TaMoWAl (I4/mmm)

This crystal was modelled from Ta2WAl (P4/mmm) by replacing 50% of the Ta by Mo in an ordered pattern.

How was it computed?
Structure relaxed by r2SCAN in our DFT code. Relaxed separately: the hybrid HSE06 (our DFT code), PBEsol (our DFT code) and the machine-learned potential MACE-MPA-0.

Computing times, on virtual CPUs of a shared AMD EPYC server
Method | k-points | One run
r2SCAN (our DFT code) | 9×9×9 | 63 s on 1 CPU
r2SCAN (VASP) | 9×9×9 | not given
PBEsol (our DFT code) | 9×9×9 | 39 s on 1 CPU
LAK (VASP) | 9×9×9 | not given
OFR2 (VASP) | 9×9×9 | not given
HSEsol (our DFT code) | 7×7×7 | 51 s on 6 CPUs
HSE06 (our DFT code) | 7×7×7 | 52 s on 6 CPUs
MACE-MPA-0 | n/a | under 1 s on 1 CPU
PBEsol+DMFT (w2dynamics) | 8×8×8 | not given
One run is the wall time to compute the 8-atom cell from scratch, at fixed geometry with those k-points, plus any analysis of its bands, orbitals and charges, which differs between methods. DMFT's k-points and times are for primitive cells, which can have fewer atoms, and one run covers its bands and all the iterations of its loop.

HSE06 tends to make a metal's bands too wide and its moments too large, so a GGA is often nearer to measurement. The density of states is a broadened average over interpolated bands, and can be 20% or more from the value at the Fermi level itself.

Where are the atoms?
{"space_group": "I4/mmm (No. 139)", "abc_angstrom": [4.653, 4.653, 11.985], "angles": [90, 90, 90], "sites": [["Al", "4c", 0, 0.5, 0], ["Mo", "4e", 0, 0, 0.1313], ["Ta", "4e", 0, 0, 0.3752], ["W", "4d", 0, 0.5, 0.25]]}

What is known of its stability?
At 0 K, PBEsol finds no imaginary vibration at the zone centre. Its r2SCAN energy of mixing from Ta2WAl and Mo2WAl in the P4/mmm structure is +53 meV/atom.

What does the calculation predict?
Property | r2SCAN | HSE06 | PBEsol | MACE-MPA-0
Formation energy (eV/atom) | −0.019 | −0.010 | 0.004 | −0.071
Volume per atom (Å³) | 16.22 | 16.14 | 15.96 | 16.20
Bulk modulus (GPa) | 205 | 201 | 207 | 180
Density of states within 0.4 eV of E_F (states/eV per atom) | 0.82 | 0.62 | 0.90 | n/a
Shear modulus (GPa) | 62 | n/a | 63 | 67
Debye temperature from elasticity (K) | 296 | n/a | 296 | 306

It has no band gap in r2SCAN, and the states at the Fermi level are mainly Mo d and Ta d. It has none in HSEsol or HSE06 either. Dynamical mean-field theory (PBEsol+DMFT in w2dynamics; U = 3.2 eV and J = 0.53 eV on Mo d) describes the paramagnet at 600 K. Such results depend on U and J. The paramagnet is a Fermi liquid. It has a mass enhancement of 1.1 and no large unscreened d moment.